Relaxed structures: TaCoIr2

In TaCoIr2, every Co atom was replaced by V or Mn. Each began in the structure of TaCoIr2, and the atoms and the lattice relaxed within its symmetry.

TaCoIr2 (I-4m2), relaxed in rMS-RPBEl (VASP):
{"group": "I-4m2", "cell": {"a": 3.793, "c": 7.71}, "sites": [["Co", "2d", 0, 0.5, 0.75], ["Ir", "2b", 0, 0, 0.5], ["Ir", "2c", 0, 0.5, 0.25], ["Ta", "2a", 0, 0, 0]]}

TaVIr2 (I-4m2), relaxed in PBEsol (our DFT code):
{"group": "I-4m2", "cell": {"a": 3.815, "c": 8.037}, "sites": [["Ir", "2b", 0, 0, 0.5], ["Ir", "2c", 0, 0.5, 0.25], ["Ta", "2a", 0, 0, 0], ["V", "2d", 0, 0.5, 0.75]]}

TaVIr2 (I-4m2), relaxed in rMS-RPBEl (VASP):
{"group": "I-4m2", "cell": {"a": 3.821, "c": 8.07}, "sites": [["Ir", "2b", 0, 0, 0.5], ["Ir", "2c", 0, 0.5, 0.25], ["Ta", "2a", 0, 0, 0], ["V", "2d", 0, 0.5, 0.75]]}

TaVIr2 (I-4m2), relaxed in HSE06 (our DFT code):
{"group": "I-4m2", "cell": {"a": 3.813, "c": 8.085}, "sites": [["Ir", "2b", 0, 0, 0.5], ["Ir", "2c", 0, 0.5, 0.25], ["Ta", "2a", 0, 0, 0], ["V", "2d", 0, 0.5, 0.75]]}

TaMnIr2 (I-4m2), spin-polarized, not the ground state, relaxed in PBEsol (our DFT code):
{"group": "I-4m2", "cell": {"a": 3.804, "c": 7.866}, "sites": [["Ir", "2b", 0, 0, 0.5], ["Ir", "2c", 0, 0.5, 0.25], ["Mn", "2d", 0, 0.5, 0.75], ["Ta", "2a", 0, 0, 0]]}

TaMnIr2 (I-4m2), spin-polarized, not the ground state, relaxed in rMS-RPBEl (VASP):
{"group": "I-4m2", "cell": {"a": 3.808, "c": 7.999}, "sites": [["Ir", "2b", 0, 0, 0.5], ["Ir", "2c", 0, 0.5, 0.25], ["Mn", "2d", 0, 0.5, 0.75], ["Ta", "2a", 0, 0, 0]]}

TaMnIr2 (I-4m2), spin-polarized, not the ground state, relaxed in HSE06 (our DFT code):
{"group": "I-4m2", "cell": {"a": 3.788, "c": 8.394}, "sites": [["Ir", "2b", 0, 0, 0.5], ["Ir", "2c", 0, 0.5, 0.25], ["Mn", "2d", 0, 0.5, 0.75], ["Ta", "2a", 0, 0, 0]]}

TaVIr2 (I-4m2), held on the lattice of TaCoIr2, relaxed in r2SCAN (our DFT code):
{"group": "I-4m2", "cell": {"a": 3.801, "c": 7.74}, "sites": [["Ir", "2b", 0, 0, 0.5], ["Ir", "2c", 0, 0.5, 0.25], ["Ta", "2a", 0, 0, 0], ["V", "2d", 0, 0.5, 0.75]]}

TaVIr2 (I-4m2), held on the lattice of TaCoIr2, relaxed in PBEsol (our DFT code):
{"group": "I-4m2", "cell": {"a": 3.79, "c": 7.695}, "sites": [["Ir", "2b", 0, 0, 0.5], ["Ir", "2c", 0, 0.5, 0.25], ["Ta", "2a", 0, 0, 0], ["V", "2d", 0, 0.5, 0.75]]}

TaVIr2 (I-4m2), held on the lattice of TaCoIr2, relaxed in rMS-RPBEl (VASP):
{"group": "I-4m2", "cell": {"a": 3.793, "c": 7.71}, "sites": [["Ir", "2b", 0, 0, 0.5], ["Ir", "2c", 0, 0.5, 0.25], ["Ta", "2a", 0, 0, 0], ["V", "2d", 0, 0.5, 0.75]]}

TaVIr2 (I-4m2), held on the lattice of TaCoIr2, relaxed in HSE06 (our DFT code):
{"group": "I-4m2", "cell": {"a": 3.787, "c": 7.729}, "sites": [["Ir", "2b", 0, 0, 0.5], ["Ir", "2c", 0, 0.5, 0.25], ["Ta", "2a", 0, 0, 0], ["V", "2d", 0, 0.5, 0.75]]}
